Tetragonal Sn2TiTaO6 from first principles

Sn2TiTaO6 was modelled from Pb2BiTaO6 (Pmm2; itself made from PbTiO3 by substitution) by replacing Bi by Ti, then replacing Pb by Sn.

How was it computed?
VASP relaxed the cell in r2SCAN, with PBE PAW potentials (O, Ti_sv, Sn_d, Ta_pv), a 520 eV cutoff, Gaussian smearing of 0.1 eV. A copy was also relaxed with PBE (GPAW) and the machine-learned potential MACE-MPA-0.

Computing times, on virtual CPUs of a shared server
Method | k-points | One run
r2SCAN (VASP) | 9×9×4 | not given
r2SCAN (GPAW) | 9×9×4 | 5.8 min on 8 CPUs
PBE (GPAW) | 9×9×4 | 2.6 min on 8 CPUs
SCAN (VASP) | 9×9×4 | not given
MACE-MPA-0 | n/a | under 1 s on 1 CPU
One run is the wall time to compute the 10-atom cell from scratch, at fixed geometry with those k-points, plus any analysis of its bands, orbitals and charges, which differs between methods.

A machine-learned potential finds that this structure, once disturbed, distorts and gains at least 28 meV per atom. The density of states is a broadened average over interpolated bands, and can be 20% or more from the value at the Fermi level itself.

What does the calculation predict?
Property | r2SCAN | PBE | MACE-MPA-0
Formation energy (eV/atom) | −2.285 | −2.081 | −2.259
Volume per atom (Å³) | 12.71 | 12.97 | 13.15
Density of states at E_F (states/eV per atom) | 0.33 | 0.34 | n/a

It has no band gap in r2SCAN, and the states at the Fermi level are mainly Ti d and Ta d.

What is known of its stability?
At 0 K, MACE-MPA-0 finds it unstable, with imaginary vibration at the zone centre (down to 147i cm⁻¹).

Where are the atoms?
data_Sn2TiTaO6
_symmetry_space_group_name_H-M 'P4/mmm'
_symmetry_Int_Tables_number 123
_cell_length_a 3.987
_cell_length_b 3.987
_cell_length_c 7.996
_cell_angle_alpha 90
_cell_angle_beta 90
_cell_angle_gamma 90
loop_
_atom_site_label
_atom_site_fract_x
_atom_site_fract_y
_atom_site_fract_z
O1 0.5 0.5 0.2494
O2 0 0.5 0
O3 0 0.5 0.5
Ta1 0.5 0.5 0.5
Sn1 0 0 0.2211
Ti1 0.5 0.5 0